Relaxed structures: Pb3STe2

Films of Pb3STe2 with (100) faces were cut to different thicknesses. Each has the bulk's composition, and bare surfaces. Indices refer to the conventional cell of the ordered crystal (I4/mmm). On the cubic axes of the simpler crystal in which S and Te aren't told apart, (100) is of the type {110}. The in-plane lattice was held at the bulk's, and all atoms relaxed.

The (100) surface of Pb3STe2 (I4/mmm), 4.5 Å film, relaxed in PBEsol:
12
Lattice="18.7586 0 0 0 4.451 0 0 0 15.2262" pbc="T T F"
Te 3.231 2.226 6.284
Te 15.527 2.226 6.284
Pb 0 2.226 6.473
Pb 6.449 2.226 6.932
Pb 12.31 2.226 6.932
S 9.379 2.226 7.144
S 0 0 8.082
Pb 2.93 0 8.294
Pb 15.828 0 8.294
Pb 9.379 0 8.753
Te 6.148 0 8.942
Te 12.611 0 8.942

The (100) surface of Pb3STe2 (I4/mmm), 6.7 Å film, relaxed in PBEsol:
18
Lattice="18.7586 0 0 0 4.451 0 0 0 17.4524" pbc="T T F"
Te 3.268 2.226 6.492
Te 15.491 2.226 6.492
Pb 6.533 2.226 6.58
Pb 12.226 2.226 6.58
S 9.379 2.226 6.789
Pb 0 2.226 6.905
S 0 0 8.726
Pb 2.99 0 8.726
Te 6.172 0 8.726
Pb 9.379 0 8.726
Te 12.587 0 8.726
Pb 15.769 0 8.726
Pb 0 2.226 10.548
S 9.379 2.226 10.663
Pb 6.533 2.226 10.872
Pb 12.226 2.226 10.872
Te 3.268 2.226 10.961
Te 15.491 2.226 10.961

The (100) surface of Pb3STe2 (I4/mmm), 8.9 Å film, relaxed in PBEsol:
24
Lattice="18.7586 0 0 0 4.451 0 0 0 19.6785" pbc="T T F"
Te 3.204 2.226 6.21
Te 15.555 2.226 6.21
Pb 0 2.226 6.746
Pb 6.481 2.226 6.743
Pb 12.278 2.226 6.743
S 9.379 2.226 7.05
Pb 2.98 0 8.278
Pb 15.779 0 8.278
S 0 0 8.416
Pb 9.379 0 8.746
Te 6.159 0 8.767
Te 12.6 0 8.767
Pb 0 2.226 10.932
Te 3.221 2.226 10.911
Te 15.538 2.226 10.911
S 9.379 2.226 11.262
Pb 6.4 2.226 11.4
Pb 12.359 2.226 11.4
S 0 0 12.628
Pb 2.898 0 12.936
Pb 9.379 0 12.932
Pb 15.86 0 12.936
Te 6.175 0 13.468
Te 12.583 0 13.468

The (100) surface of Pb3STe2 (I4/mmm), 11.1 Å film, relaxed in PBEsol:
30
Lattice="18.7586 0 0 0 4.451 0 0 0 21.9047" pbc="T T F"
Te 3.183 2.226 6.379
Te 15.575 2.226 6.379
Pb 6.498 2.226 6.565
Pb 12.261 2.226 6.565
S 9.379 2.226 6.903
Pb 0 2.226 7
Pb 2.983 0 8.559
Te 6.172 0 8.639
Te 12.587 0 8.639
Pb 15.776 0 8.559
Pb 9.379 0 8.727
S 0 0 8.79
Pb 0 2.226 10.952
Te 3.244 2.226 10.952
Pb 6.464 2.226 10.952
S 9.379 2.226 10.952
Pb 12.295 2.226 10.952
Te 15.515 2.226 10.952
S 0 0 13.115
Pb 9.379 0 13.178
Pb 2.983 0 13.345
Te 6.172 0 13.266
Te 12.587 0 13.266
Pb 15.776 0 13.345
Pb 0 2.226 14.905
S 9.379 2.226 15.002
Pb 6.498 2.226 15.34
Pb 12.261 2.226 15.34
Te 3.183 2.226 15.526
Te 15.575 2.226 15.526
